Computed properties of Pd5Si (Cmmm)

Pd5Si was built from Cu5Si (Amm2) by replacing Cu by Pd.

Method
The geometry is from r2SCAN (VASP, 500 eV cutoff) under symmetry constraints. Values from PBEsol (VASP) and the machine-learned potential PET-MAD-S 1.6 follow a separate relaxation.

Computing times, on virtual CPUs of a shared AMD EPYC server
Method | k-points | One run
r2SCAN (VASP) | 15×10×15 | not given
r2SCAN (GPAW) | 15×10×15 | 36 min on 8 CPUs
PBEsol (VASP) | 15×10×15 | not given
PET-MAD-S 1.6 | n/a | under 1 s on 1 CPU
One run is the wall time to compute the 6-atom cell from scratch, at fixed geometry with those k-points, plus any analysis of its bands, orbitals and charges, which differs between methods.

A machine-learned potential finds that this structure, once disturbed, distorts and gains at least 45 meV per atom. The density of states is a broadened average over interpolated bands, and can be 20% or more from the value at the Fermi level itself.

Structure
The crystal is orthorhombic (Cmmm). Its primitive cell in POSCAR format:
Pd5Si
1.0
0 -2.922 0
4.4981 0 0
0 1.461 6.7405
Si Pd
1 5
Direct
0.1866 0.5 0.3733
0.0166 0 0.0331
0.6866 0 0.3733
0.3568 0 0.7135
0.8294 0.5 0.6588
0.5439 0.5 0.0878

Properties
Property | Method and value
Formation energy (eV/atom) | r2SCAN gives −0.272, PBEsol gives −0.307, PET-MAD-S 1.6 gives −0.267
Volume per atom (Å³) | r2SCAN gives 14.77, PBEsol gives 14.33, PET-MAD-S 1.6 gives 14.81
Density of states at E_F (states/eV per atom) | r2SCAN gives 0.51, PBEsol gives 0.55

It has no band gap in r2SCAN, and the states at the Fermi level are mainly Pd d.

Stability
At 0 K, PET-MAD-S 1.6 finds it unstable, with imaginary vibration at the zone centre (down to 89i cm⁻¹).